Relaxed structures: Ba2SrPt7B2

One point defect at a time was put into Ba2SrPt7B2: B vacancy; Ba vacancy; B interstitial. The perfect cell has 36 atoms. Its lattice was held, and the atoms relaxed.

Ba2SrPt7B2 (C2/m), relaxed in r2SCAN:
{"group": "C2/m", "cell": {"a": 9.767, "b": 5.639, "c": 8.553, "beta": 112.37}, "sites": [["B", "4i", 0.17, 0.5, 0.0091], ["Ba", "4i", 0.1429, 0, 0.4291], ["Pt", "2d", 0, 0.5, 0.5], ["Pt", "4i", 0.0601, 0.5, 0.1872], ["Pt", "8j", 0.1867, 0.2531, 0.8127], ["Sr", "2a", 0, 0, 0]]}

Ba2SrPt7B2 (C2/m), relaxed in PBEsol:
{"group": "C2/m", "cell": {"a": 9.692, "b": 5.596, "c": 8.441, "beta": 112.5}, "sites": [["B", "4i", 0.1697, 0.5, 0.0081], ["Ba", "4i", 0.1432, 0, 0.4299], ["Pt", "2d", 0, 0.5, 0.5], ["Pt", "4i", 0.0608, 0.5, 0.1894], ["Pt", "8j", 0.1859, 0.2533, 0.8105], ["Sr", "2a", 0, 0, 0]]}

A neutral B vacancy in Ba2SrPt7B2 (C2/m), 36-atom cell, relaxed in r2SCAN:
35
Lattice="0 3.2556 -7.909 8.4584 4.8835 0 8.4584 -4.8835 0" pbc="T T T"
B 5.747 0.068 -7.842
B 11.17 0.068 -7.842
B 8.458 4.75 -7.833
Pt 2.812 3.25 -6.457
Pt 14.104 3.25 -6.457
Pt 4.217 0.83 -6.449
Pt 7.099 0.844 -6.355
Pt 9.818 0.844 -6.355
Pt 12.699 0.83 -6.449
Pt 7.037 5.7 -6.448
Pt 9.88 5.7 -6.448
Pt 8.458 3.196 -6.339
Ba 8.458 -1.651 -4.557
Ba 5.621 3.266 -4.519
Ba 11.296 3.266 -4.519
Pt 2.837 1.617 -3.96
Pt 14.079 1.617 -3.96
Pt 8.458 1.636 -3.915
Ba 5.664 0.003 -3.396
Ba 11.253 0.003 -3.396
Ba 8.458 4.871 -3.399
Pt 7.074 -2.428 -1.523
Pt 9.843 -2.428 -1.523
Pt 2.816 0.03 -1.477
Pt 8.458 -0.031 -1.504
Pt 14.101 0.03 -1.477
Pt 4.198 2.424 -1.468
Pt 7.074 2.423 -1.46
Pt 9.843 2.423 -1.46
Pt 12.719 2.424 -1.468
B 5.635 3.259 -0.077
B 11.282 3.259 -0.077
Sr 8.458 -4.82 -0.018
Sr 5.69 -0.03 -0.003
Sr 11.227 -0.03 -0.003

A neutral B vacancy in Ba2SrPt7B2 (C2/m), 36-atom cell, relaxed in PBEsol:
35
Lattice="0 3.2306 -7.7987 8.3934 4.8459 0 8.3934 -4.8459 0" pbc="T T T"
B 5.697 0.062 -7.742
B 11.09 0.062 -7.742
B 8.393 4.722 -7.732
Pt 4.184 0.823 -6.338
Pt 7.046 0.838 -6.269
Pt 9.741 0.838 -6.269
Pt 12.603 0.823 -6.338
Pt 2.793 3.223 -6.344
Pt 8.393 3.169 -6.254
Pt 13.994 3.223 -6.344
Pt 6.982 5.658 -6.336
Pt 9.805 5.658 -6.336
Ba 8.393 -1.631 -4.484
Ba 5.584 3.238 -4.45
Ba 11.203 3.238 -4.45
Pt 2.81 1.609 -3.901
Pt 8.393 1.619 -3.865
Pt 13.977 1.609 -3.901
Ba 5.618 0.002 -3.355
Ba 11.169 0.002 -3.355
Ba 8.393 4.836 -3.357
Pt 7.02 -2.409 -1.511
Pt 9.766 -2.409 -1.511
Pt 2.795 0.03 -1.472
Pt 8.393 -0.032 -1.492
Pt 13.992 0.03 -1.472
Pt 4.166 2.406 -1.464
Pt 7.019 2.405 -1.457
Pt 9.767 2.405 -1.457
Pt 12.62 2.406 -1.464
B 5.592 3.234 -0.065
B 11.194 3.234 -0.065
Sr 8.393 -4.792 -0.016
Sr 5.64 -0.026 -0.003
Sr 11.147 -0.026 -0.003

A neutral Ba vacancy in Ba2SrPt7B2 (C2/m), 36-atom cell, relaxed in r2SCAN:
35
Lattice="0 3.2556 -7.909 8.4584 4.8835 0 8.4584 -4.8835 0" pbc="T T T"
B 5.649 -0.007 -7.837
B 11.268 -0.007 -7.837
B 8.458 4.91 -7.824
Sr 8.458 -1.636 -7.623
Pt 2.856 3.218 -6.453
Pt 14.061 3.218 -6.453
Pt 4.223 0.822 -6.442
Pt 12.693 0.822 -6.442
Pt 7.058 0.869 -6.415
Pt 9.859 0.869 -6.415
Pt 8.458 3.256 -6.397
Pt 6.993 5.683 -6.436
Pt 9.924 5.683 -6.436
Ba 5.633 3.254 -4.459
Ba 11.284 3.254 -4.459
Pt 2.964 1.539 -3.968
Pt 13.953 1.539 -3.968
Pt 8.458 1.791 -3.942
Ba 6.034 -0.236 -3.543
Ba 10.883 -0.236 -3.543
Ba 8.458 5.277 -3.47
Pt 2.826 0.022 -1.495
Pt 14.091 0.022 -1.495
Pt 4.21 2.408 -1.498
Pt 12.707 2.408 -1.498
Pt 7.087 2.476 -1.481
Pt 9.83 2.476 -1.481
Pt 7.042 -2.467 -1.424
Pt 9.874 -2.467 -1.424
Pt 8.458 0.043 -1.419
B 5.625 3.249 -0.097
B 11.292 3.249 -0.097
B 8.458 -1.607 -0.031
Sr 5.624 0.013 -0.047
Sr 11.293 0.013 -0.047

A neutral Ba vacancy in Ba2SrPt7B2 (C2/m), 36-atom cell, relaxed in PBEsol:
35
Lattice="0 3.2306 -7.7987 8.3934 4.8459 0 8.3934 -4.8459 0" pbc="T T T"
B 5.606 -0.007 -7.737
B 11.18 -0.007 -7.737
B 8.393 4.87 -7.726
Sr 8.393 -1.623 -7.522
Pt 4.191 0.815 -6.334
Pt 12.596 0.815 -6.334
Pt 7.006 0.859 -6.314
Pt 9.781 0.859 -6.314
Pt 2.831 3.194 -6.338
Pt 8.393 3.228 -6.304
Pt 13.956 3.194 -6.338
Pt 6.942 5.641 -6.324
Pt 9.845 5.641 -6.324
Ba 5.592 3.23 -4.401
Ba 11.195 3.23 -4.401
Pt 2.911 1.546 -3.91
Pt 13.875 1.546 -3.91
Pt 8.393 1.744 -3.892
Ba 5.939 -0.203 -3.479
Ba 10.848 -0.203 -3.479
Ba 8.393 5.193 -3.41
Pt 2.804 0.021 -1.486
Pt 13.982 0.021 -1.486
Pt 4.179 2.39 -1.492
Pt 12.607 2.39 -1.492
Pt 7.03 2.452 -1.476
Pt 9.756 2.452 -1.476
Pt 6.984 -2.447 -1.438
Pt 9.803 -2.447 -1.438
Pt 8.393 0.042 -1.437
B 5.583 3.223 -0.08
B 11.204 3.223 -0.08
B 8.393 -1.596 -0.04
Sr 5.584 0.01 -0.04
Sr 11.203 0.01 -0.04

A neutral B interstitial in Ba2SrPt7B2 (C2/m), 36-atom cell, relaxed in r2SCAN:
37
Lattice="0 3.2556 -7.909 8.4584 4.8835 0 8.4584 -4.8835 0" pbc="T T T"
B 8.276 1.7 -7.881
B 14.149 1.7 -7.882
B 11.213 0.1 -7.715
Pt 4.197 0.786 -6.609
Pt 2.754 3.249 -6.56
Pt 9.77 5.669 -6.609
Pt 6.977 0.827 -6.398
Pt 9.749 0.847 -6.361
Pt 12.677 0.847 -6.36
Pt 8.356 3.256 -6.397
Pt 14.07 3.256 -6.397
Pt 6.99 5.71 -6.398
Ba 8.406 -1.629 -4.521
Pt 2.755 1.523 -4.502
Ba 11.213 3.199 -4.549
Ba 5.561 3.255 -4.521
Pt 8.378 1.624 -3.95
Pt 14.047 1.624 -3.95
Ba 5.561 0.008 -3.413
Ba 11.213 -0.012 -3.408
Ba 8.406 4.891 -3.413
B 2.753 1.819 -2.641
Pt 9.769 2.432 -1.581
Pt 12.656 2.432 -1.581
Pt 6.986 -2.447 -1.495
Pt 2.754 -0.021 -1.545
Pt 8.378 0.017 -1.493
Pt 14.047 0.017 -1.494
Pt 6.981 2.437 -1.496
Pt 9.771 -2.403 -1.325
Pt 4.195 2.481 -1.324
B 11.213 3.186 -0.144
Sr 5.573 0.004 -0.014
Sr 11.213 0.018 -0.008
Sr 16.852 0.004 -0.014
B 8.327 1.595 -0.008
B 14.099 1.595 -0.008

A neutral B interstitial in Ba2SrPt7B2 (C2/m), 36-atom cell, relaxed in PBEsol:
37
Lattice="0 3.2306 -7.7987 8.3934 4.8459 0 8.3934 -4.8459 0" pbc="T T T"
B 8.197 1.697 -7.759
B 14.055 1.696 -7.759
B 11.126 0.078 -7.631
Pt 4.165 0.781 -6.514
Pt 9.695 5.627 -6.513
Pt 2.733 3.212 -6.442
Pt 6.922 0.818 -6.285
Pt 9.676 0.828 -6.26
Pt 12.577 0.828 -6.26
Pt 8.293 3.228 -6.284
Pt 13.96 3.228 -6.284
Pt 6.938 5.664 -6.285
Ba 8.357 -1.625 -4.453
Ba 5.503 3.221 -4.454
Ba 11.127 3.153 -4.489
Pt 2.734 1.448 -4.415
Pt 8.309 1.608 -3.898
Pt 13.944 1.608 -3.898
Ba 5.523 0.002 -3.372
Ba 11.127 -0.008 -3.364
Ba 8.337 4.848 -3.372
B 2.731 1.874 -2.592
Pt 2.733 -0.003 -1.551
Pt 9.695 2.415 -1.577
Pt 12.558 2.415 -1.577
Pt 6.925 -2.421 -1.497
Pt 8.307 0.023 -1.497
Pt 13.946 0.023 -1.497
Pt 6.934 2.425 -1.497
Pt 9.674 -2.372 -1.303
Pt 4.185 2.473 -1.305
B 11.127 3.18 -0.152
Sr 5.533 0.006 -0.014
Sr 11.127 0.02 -0.01
Sr 16.72 0.005 -0.013
B 8.26 1.58 -0.014
B 13.994 1.58 -0.014
